Trigonal V2PdAgS4 from first principles

V2PdAgS4 was built from V2PdAuS4 (P-3m1) by rearranging the Pd and Au atoms into a pattern of space group P312, then replacing Au by Ag.

How was it computed?
Structure relaxed by r2SCAN in the program VASP. Relaxed separately: PBEsol (VASP) and the machine-learned potential PET-MAD-S 1.6.

Computing times, on virtual CPUs of a shared Intel Xeon server
Method | k-points | One run
r2SCAN (VASP) | 6×6×2 | not given
r2SCAN (GPAW) | 6×6×2 | 8.3 min on 8 CPUs
PBEsol (VASP) | 6×6×2 | not given
PET-MAD-S 1.6 | n/a | under 1 s on 1 CPU
One run is the wall time to compute the 24-atom cell from scratch, at fixed geometry with those k-points, plus any analysis of its bands, orbitals and charges, which differs between methods.

The formation energy's elemental references include the S8 molecule. The density of states is a broadened average over interpolated bands, and can be 20% or more from the value at the Fermi level itself.

Where are the atoms?
The crystal is trigonal, P312 (No. 149), with a = 5.477 Å, c = 15.236 Å. Its sites are S 2g (0, 0, 0.1515), 2i (2/3, 1/3, 0.1514), 2h (1/3, 2/3, 0.1556), 2g (0, 0, 0.3470), 2i (2/3, 1/3, 0.3422), 2h (1/3, 2/3, 0.3426); V 6l (0.3310, 0.0012, 0.2483); Pd 1a (0, 0, 0), 1e (2/3, 1/3, 0), 1b (0, 0, 1/2); Ag 1c (1/3, 2/3, 0), 1f (2/3, 1/3, 1/2), 1d (1/3, 2/3, 1/2).

What does the calculation predict?
Formation energy (eV/atom): r2SCAN gives −0.824, PBEsol gives −0.792, PET-MAD-S 1.6 gives −0.856
Volume per atom (Å³): r2SCAN gives 16.49, PBEsol gives 15.74, PET-MAD-S 1.6 gives 16.53
Bulk modulus (GPa): PET-MAD-S 1.6 gives 102
Density of states within 0.4 eV of E_F (states/eV per atom): r2SCAN gives 0.50, PBEsol gives 0.47

It has no band gap in r2SCAN, and the states at the Fermi level are mainly V d.

What is known of its stability?
At 0 K, PET-MAD-S 1.6 finds no imaginary vibration at the zone centre.